Relaxed structures: Hg4ZnS5

Films of Hg4ZnS5 with (11-20) faces were cut to different thicknesses. Each has the bulk's composition, and bare surfaces. Indices refer to the conventional cell of the ordered crystal (R3m). The in-plane lattice was held at the bulk's, and all atoms relaxed.

The (11-20) surface of Hg4ZnS5 (R3m), 4.2 Å film, relaxed in PBE:
20
Lattice="17.2358 0 0 -0.9999 7.1205 0 0 0 15.0757" pbc="T T F"
S 11.317 0.192 6.282
S 14.407 3.098 6.278
S 7.231 4.399 6.27
S 0.291 6.03 6.324
S 4.034 1.559 6.604
Hg 13.587 0.861 7.145
Hg 16.67 3.791 7.118
Hg 9.495 5.076 7.143
Hg 6.373 2.245 7.245
Zn 2.333 6.569 7.209
Hg 5.873 5.805 7.83
Hg 9.995 1.516 7.933
Zn 2.833 3.009 7.867
Hg 13.087 4.422 7.931
Hg 17.17 0.231 7.958
S 3.534 5.119 8.472
S 7.731 0.838 8.805
S 0.791 2.47 8.751
S 10.817 3.753 8.794
S 13.907 6.659 8.797

The (11-20) surface of Hg4ZnS5 (R3m), 6.2 Å film, relaxed in PBE:
30
Lattice="17.2358 0 0 -0.9999 7.1205 0 0 0 17.1513" pbc="T T F"
S 11.214 0.308 6.31
S 14.292 3.183 6.3
S 7.056 4.588 6.312
S 0.298 6.114 6.337
S 3.89 1.601 6.603
Hg 16.618 3.861 6.785
Hg 9.426 5.117 6.846
Hg 13.579 0.842 6.855
Hg 6.242 2.319 6.876
Zn 2.415 6.519 7.073
S 7.688 0.969 8.576
Hg 10.294 1.231 8.576
S 0.711 2.499 8.576
Zn 3.053 2.659 8.576
S 10.792 3.798 8.576
Hg 13.411 4.093 8.576
S 3.526 5.126 8.576
Hg 6.163 5.572 8.576
S 13.959 6.659 8.576
Hg -0.677 7.075 8.576
Zn 2.415 6.519 10.078
Hg 13.579 0.842 10.296
Hg 6.242 2.319 10.275
Hg 9.426 5.117 10.306
Hg 16.618 3.861 10.366
S 3.89 1.601 10.548
S 11.214 0.308 10.841
S 7.056 4.588 10.839
S 0.298 6.114 10.814
S 14.292 3.183 10.851

The (11-20) surface of Hg4ZnS5 (R3m), 8.3 Å film, relaxed in PBE:
40
Lattice="17.2358 0 0 -0.9999 7.1205 0 0 0 19.227" pbc="T T F"
S 11.246 0.256 6.215
S 14.413 3.132 6.213
S 7.098 4.533 6.253
S 0.325 6.028 6.271
S 3.904 1.621 6.686
Hg 13.55 0.885 6.984
Hg -0.519 3.775 7
Hg 9.417 5.119 7.018
Hg 6.262 2.325 7.086
Zn 2.34 6.565 7.213
Hg 10.123 1.442 8.118
Hg 13.235 4.306 8.09
Hg 0.076 0.036 8.151
Hg 5.987 5.712 8.197
Zn 3.039 2.737 8.542
S 7.668 0.986 8.72
S 0.721 2.453 8.741
S 10.779 3.843 8.693
S 3.479 5.18 8.665
S 13.86 6.711 8.691
S 11.279 0.283 10.534
S 14.36 3.151 10.536
S 7.168 4.546 10.507
S 0.221 6.013 10.486
S 3.979 1.62 10.562
Zn 2.539 6.297 10.685
Hg 6.487 2.152 11.03
Hg 13.735 0.745 11.137
Hg -0.424 3.596 11.076
Hg 9.623 5.002 11.109
Zn 2.84 3.005 12.014
Hg 5.762 5.885 12.141
Hg -0.019 0.215 12.227
Hg 9.917 1.558 12.209
Hg 13.05 4.446 12.243
S 3.405 5.181 12.541
S 7.598 0.973 12.974
S 0.825 2.467 12.956
S 10.746 3.816 13.012
S 13.913 6.692 13.014
